Relaxed structures: Ba2CaB2O6

Films of Ba2CaB2O6 with (100) faces were cut to different thicknesses. Each has the bulk's composition, and bare surfaces. The in-plane lattice was held at the bulk's, and all atoms relaxed.

The (100) surface of Ba2CaB2O6 (C2/m), 4.2 Å film, relaxed in PBEsol (VASP):
11
Lattice="6.608 0 0 0 5.4352 0 0 0 16.7396" pbc="T T F"
O 6.464 0 6.409
Ba 5.766 2.718 6.663
B 0.415 0 7.662
O 0.687 1.251 8.288
O 0.687 4.185 8.288
Ca 2.399 2.718 8.37
O 4.11 1.251 8.452
O 4.11 4.185 8.452
B 4.382 0 9.078
Ba 5.639 2.718 10.077
O 4.941 0 10.331

The (100) surface of Ba2CaB2O6 (C2/m), 8.4 Å film, relaxed in PBEsol (VASP):
22
Lattice="6.608 0 0 0 5.4352 0 0 0 20.9299" pbc="T T F"
O 6.607 0 6.448
Ba 5.831 2.718 6.71
B 0.475 0 7.715
O 4.153 1.233 8.237
O 4.153 4.202 8.237
O 0.72 1.216 8.416
O 0.72 4.219 8.416
Ca 2.449 2.718 8.501
B 4.352 0 8.842
O 4.703 0 10.213
Ba 5.53 2.718 10.209
Ba 1.666 0 10.721
O 2.493 2.718 10.717
B 2.843 2.718 12.088
Ca 4.747 0 12.428
O 6.476 1.502 12.514
O 6.476 3.933 12.514
O 3.042 1.485 12.692
O 3.042 3.95 12.692
B 0.112 2.718 13.215
Ba 1.364 0 14.22
O 0.589 2.718 14.482
